Crystal record: TiCuNiGa (F-43m)

TiCuNiGa was derived from TiPdNiGa (F-43m) by replacing Pd by Cu.

The geometry is from r2SCAN (VASP, 500 eV cutoff) under symmetry constraints. Single-point runs followed with the hybrid HSE06 (VASP) and RPA@r2SCAN (VASP). Values from PBEsol (VASP) follow a separate relaxation.

Computing times, on virtual CPUs of a shared Intel Xeon server
Method | k-points | One run
r2SCAN (VASP) | 11×11×11 | 2.6 min on 1 CPU
PBEsol (VASP) | 11×11×11 | 33 s on 1 CPU
LAK (VASP) | 11×11×11 | 4.1 min on 1 CPU
HSE06 (VASP) | 10×10×10 | 11 min on 16 CPUs
RPA@r2SCAN (VASP) | n/a | 52 min on 8 CPUs
One run is the wall time to compute the 4-atom cell from scratch, at fixed geometry with those k-points, plus any analysis of its bands, orbitals and charges, which differs between methods. HSE06 (VASP) takes its exact exchange from every second k-point along each axis. The RPA's time for a cell covers about twenty starts of its program, on the primitive cell and several k-meshes, which count as one run.

The properties listed below are for a state with no moment on Ni. The RPA's numerical error is about 5 meV per atom in a crystal with a clear gap and 15 in one without, or at times three times that, so it doesn't resolve smaller differences. Its formation energies count from magnetic elements whose own energies can be 0.1 to 0.2 eV per atom off. HSE06 tends to make a metal's bands too wide and its moments too large, so a GGA is often nearer to measurement. The density of states is a broadened average over interpolated bands, and can be 20% or more from the value at the Fermi level itself.

The crystal is cubic (F-43m). Its primitive cell in POSCAR format:
TiCuNiGa
1.0
0 2.9479 2.9479
2.9479 0 2.9479
2.9479 2.9479 0
Ti Ni Ga Cu
1 1 1 1
Direct
0 0 0
0.75 0.75 0.75
0.5 0.5 0.5
0.25 0.25 0.25

Property | Method and value
Formation energy (eV/atom) | r2SCAN gives −0.437, PBEsol gives −0.445, RPA@r2SCAN gives −0.422
Volume per atom (Å³) | r2SCAN gives 12.81, PBEsol gives 12.64
Bulk modulus (GPa) | r2SCAN gives 168, PBEsol gives 168
Density of states at E_F (states/eV per atom) | r2SCAN gives 0.43, HSE06 gives 0.27, PBEsol gives 0.46
Shear modulus (GPa) | r2SCAN gives 57, PBEsol gives 54
Highest phonon at Γ (cm⁻¹) | PBEsol gives 256

It has no band gap in r2SCAN, and the states at the Fermi level are mainly Ti d and Ni d. It has none in HSE06 either.

At 0 K, PBEsol finds no imaginary vibration at the zone centre.